Relaxed structures: LiC

One point defect at a time was put into LiC: Li vacancy; Li-on-C antisite; C interstitial. The perfect cell has 32 atoms. Its lattice was held, and the atoms relaxed.

A neutral Li vacancy in LiC (Immm), 32-atom cell, spin-polarized, relaxed in PBE (VASP):
{"group": "Imm2", "cell": {"a": 7.253, "b": 9.658, "c": 10.733}, "sites": [["C", "4d", 0, 0.1845, 0.5005], ["C", "4d", 0, 0.1979, 0.0193], ["C", "4d", 0, 0.3149, 0.4994], ["C", "4d", 0, 0.3246, 0.992], ["C", "8e", 0.2454, 0.4349, 0.2479], ["C", "8e", 0.2499, 0.0653, 0.2477], ["Li", "2a", 0, 0, 0.1062], ["Li", "2a", 0, 0, 0.3822], ["Li", "2a", 0, 0, 0.6307], ["Li", "2b", 0, 0.5, 0.1218], ["Li", "2b", 0, 0.5, 0.3782], ["Li", "2b", 0, 0.5, 0.6159], ["Li", "2b", 0, 0.5, 0.8715], ["Li", "8e", 0.2442, 0.2454, 0.8708], ["Li", "8e", 0.2482, 0.2478, 0.6312]]}

A neutral Li-on-C antisite in LiC (Immm), 32-atom cell, spin-polarized, relaxed in PBE (VASP):
{"group": "Imm2", "cell": {"a": 7.253, "b": 10.733, "c": 9.658}, "sites": [["C", "2a", 0, 0, 0.0855], ["C", "2a", 0, 0, 0.5483], ["C", "2a", 0, 0, 0.9546], ["C", "2b", 0, 0.5, 0.0791], ["C", "2b", 0, 0.5, 0.4488], ["C", "2b", 0, 0.5, 0.5791], ["C", "2b", 0, 0.5, 0.9485], ["C", "8e", 0.2426, 0.2511, 0.6925], ["C", "8e", 0.2455, 0.2513, 0.3229], ["Li", "2a", 0, 0, 0.3319], ["Li", "4d", 0, 0.1153, 0.7412], ["Li", "4d", 0, 0.1756, 0.1759], ["Li", "4d", 0, 0.3803, 0.7672], ["Li", "4d", 0, 0.3879, 0.2634], ["Li", "8e", 0.2228, 0.1284, 0.5126], ["Li", "8e", 0.2321, 0.3668, 0.5042]]}

A neutral C interstitial in LiC (Immm), 32-atom cell, relaxed in PBE (VASP):
33
Lattice="-7.253 0 0 -3.6265 4.8291 -5.3665 -3.6265 -4.8291 -5.3665" pbc="T T T"
Li -12.572 0.148 -9.319
Li -9.049 0.051 -9.332
C -9.019 -1.778 -8.07
C -12.625 -1.6 -8.056
C -12.603 1.734 -8.047
C -9.106 1.75 -8.011
Li -9.091 -0.033 -6.742
Li -5.408 0.073 -6.733
Li -7.45 2.102 -6.737
Li -7.216 -2.458 -6.602
Li -10.726 -2.303 -6.574
Li -10.93 2.401 -6.636
C -10.746 -4.137 -5.323
C -7.312 -0.686 -5.279
C -3.613 -0.575 -5.341
C -7.279 0.575 -5.263
C -3.625 0.683 -5.31
C -10.783 4.261 -5.334
C -7.23 -4.335 -5.242
Li -3.563 2.498 -4.076
Li -7.306 -2.624 -4.012
Li -3.605 -2.375 -3.993
Li -7.166 2.338 -3.983
Li -5.417 -0.047 -3.917
Li -9.235 0.14 -3.844
C -5.586 -1.822 -2.673
C -5.382 1.792 -2.677
C -8.903 1.978 -2.713
C -2.159 -1.961 -2.295
C -2.828 -0.821 -2.013
Li -5.393 0.001 -1.413
Li -1.37 0.459 -1.358
C -3.24 -0.256 -0.848
